Relaxed structures: Ta13Nb3

One point defect at a time was put into Ta13Nb3: Ta vacancy (site 2 of 7); Ta vacancy (site 5 of 7). The perfect cell has 32 atoms. Its lattice was held, and the atoms relaxed.

Ta13Nb3 (Amm2), relaxed in r2SCAN:
{"group": "Amm2", "cell": {"a": 6.61, "b": 9.352, "c": 9.353}, "sites": [["Nb", "2b", 0.5, 0, 0.5015], ["Nb", "4c", 0.2505, 0, 0.7499], ["Ta", "2a", 0, 0, 0.5014], ["Ta", "2a", 0, 0, 0.9996], ["Ta", "2b", 0.5, 0, 0.9995], ["Ta", "4c", 0.2504, 0, 0.2509], ["Ta", "4d", 0, 0.2491, 0.7504], ["Ta", "4e", 0.5, 0.2491, 0.7505], ["Ta", "8f", 0.2505, 0.2496, 0.5005]]}

Ta13Nb3 (Amm2), relaxed in PBEsol:
{"group": "Amm2", "cell": {"a": 6.562, "b": 9.282, "c": 9.285}, "sites": [["Nb", "2b", 0.5, 0, 0.5013], ["Nb", "4c", 0.2504, 0, 0.75], ["Ta", "2a", 0, 0, 0.5013], ["Ta", "2a", 0, 0, 0.9997], ["Ta", "2b", 0.5, 0, 0.9996], ["Ta", "4c", 0.2504, 0, 0.2509], ["Ta", "4d", 0, 0.2491, 0.7504], ["Ta", "4e", 0.5, 0.2492, 0.7505], ["Ta", "8f", 0.2504, 0.2496, 0.5005]]}

A neutral Ta vacancy (site 2 of 7) in Ta13Nb3 (Amm2), 32-atom cell, relaxed in r2SCAN:
{"group": "Imm2", "cell": {"a": 9.352, "b": 13.221, "c": 9.353}, "sites": [["Nb", "4d", 0, 0.1287, 0.2462], ["Nb", "4d", 0, 0.2458, 0.4988], ["Nb", "4d", 0, 0.3827, 0.262], ["Ta", "2a", 0, 0, 0.4988], ["Ta", "2a", 0, 0, 0.9995], ["Ta", "2b", 0, 0.5, 0], ["Ta", "4c", 0.2401, 0, 0.2591], ["Ta", "4c", 0.241, 0, 0.7399], ["Ta", "4d", 0, 0.1287, 0.7519], ["Ta", "4d", 0, 0.2477, 0.0002], ["Ta", "4d", 0, 0.3823, 0.7386], ["Ta", "8e", 0.237, 0.3835, 0.4995], ["Ta", "8e", 0.2459, 0.3709, 0.9998], ["Ta", "8e", 0.2496, 0.2496, 0.2494]]}

A neutral Ta vacancy (site 2 of 7) in Ta13Nb3 (Amm2), 32-atom cell, relaxed in PBEsol:
{"group": "Imm2", "cell": {"a": 9.282, "b": 13.123, "c": 9.285}, "sites": [["Nb", "4d", 0, 0.1183, 0.2608], ["Nb", "4d", 0, 0.2545, 0.4989], ["Nb", "4d", 0, 0.3716, 0.2459], ["Ta", "2a", 0, 0, 0.9996], ["Ta", "2b", 0, 0.5, 0], ["Ta", "2b", 0, 0.5, 0.4993], ["Ta", "4c", 0.241, 0.5, 0.258], ["Ta", "4c", 0.2423, 0.5, 0.7414], ["Ta", "4d", 0, 0.1183, 0.7386], ["Ta", "4d", 0, 0.2514, 0.0001], ["Ta", "4d", 0, 0.3716, 0.753], ["Ta", "8e", 0.2378, 0.1176, 0.4995], ["Ta", "8e", 0.2459, 0.1287, 0.9998], ["Ta", "8e", 0.2495, 0.2504, 0.2493]]}

A neutral Ta vacancy (site 5 of 7) in Ta13Nb3 (Amm2), 32-atom cell, relaxed in r2SCAN:
31
Lattice="6.6104 -4.6759 4.6763 -6.6104 4.6759 4.6763 -6.6104 -4.6759 -4.6763" pbc="T T T"
Ta -4.922 -4.711 -2.322
Ta -9.826 -2.333 -2.334
Ta -3.395 -2.333 -2.334
Ta -6.61 -4.611 -0.054
Ta -1.544 -2.327 -0.134
Ta -6.61 -0.091 -0.084
Ta -1.698 -7.002 -0.049
Nb -3.3 -4.674 0.01
Ta 0 -9.261 0.085
Ta 0 -4.742 0.072
Ta -8.309 -2.353 0.057
Ta -4.912 -2.353 0.057
Ta 0 -7.007 2.342
Nb -1.691 -4.633 2.331
Nb 1.691 -4.633 2.331
Ta -6.61 -2.337 2.342
Ta -3.27 -2.345 2.342
Ta 0 -2.341 2.342
Ta 3.27 -2.345 2.342
Ta -8.176 0.116 2.333
Ta -5.045 0.116 2.333
Nb -5.053 -4.802 2.352
Ta -1.688 -0.035 2.354
Ta -5.067 2.349 4.542
Ta -4.913 -2.326 4.628
Ta -3.303 -4.675 4.676
Ta 3.303 -4.675 4.676
Nb -3.31 0.002 4.686
Ta -1.545 -2.35 4.818
Ta 1.545 -2.35 4.818
Nb -1.557 -0.126 7.028

A neutral Ta vacancy (site 5 of 7) in Ta13Nb3 (Amm2), 32-atom cell, relaxed in PBEsol:
31
Lattice="6.5617 -4.641 4.6425 -6.5617 4.641 4.6425 -6.5617 -4.641 -4.6425" pbc="T T T"
Ta -4.885 -4.684 -2.308
Ta -6.562 -2.318 -2.317
Ta -1.546 -2.314 -0.119
Ta -6.562 -0.077 -0.074
Ta -1.682 -6.953 -0.045
Ta -6.562 -4.582 -0.049
Nb -3.276 -4.639 0.01
Ta 0 -9.207 0.072
Ta 0 -4.703 0.07
Ta -8.244 -2.332 0.053
Ta -4.879 -2.332 0.053
Ta -3.197 -6.956 2.325
Ta 3.197 -6.956 2.325
Nb -5.005 -4.754 2.331
Nb -1.678 -4.597 2.317
Nb 1.678 -4.597 2.317
Ta -6.562 -2.319 2.325
Ta -3.259 -2.326 2.325
Ta 0 -2.327 2.326
Ta 3.259 -2.326 2.325
Ta -1.677 -0.043 2.334
Ta -8.121 0.111 2.32
Ta -5.003 0.111 2.32
Ta -5.015 2.327 4.524
Ta -3.277 -4.64 4.642
Ta 3.277 -4.64 4.642
Ta -4.88 -2.312 4.597
Nb -3.286 0.002 4.652
Ta -1.547 -2.327 4.77
Ta 1.547 -2.327 4.77
Nb -1.557 -0.113 6.974
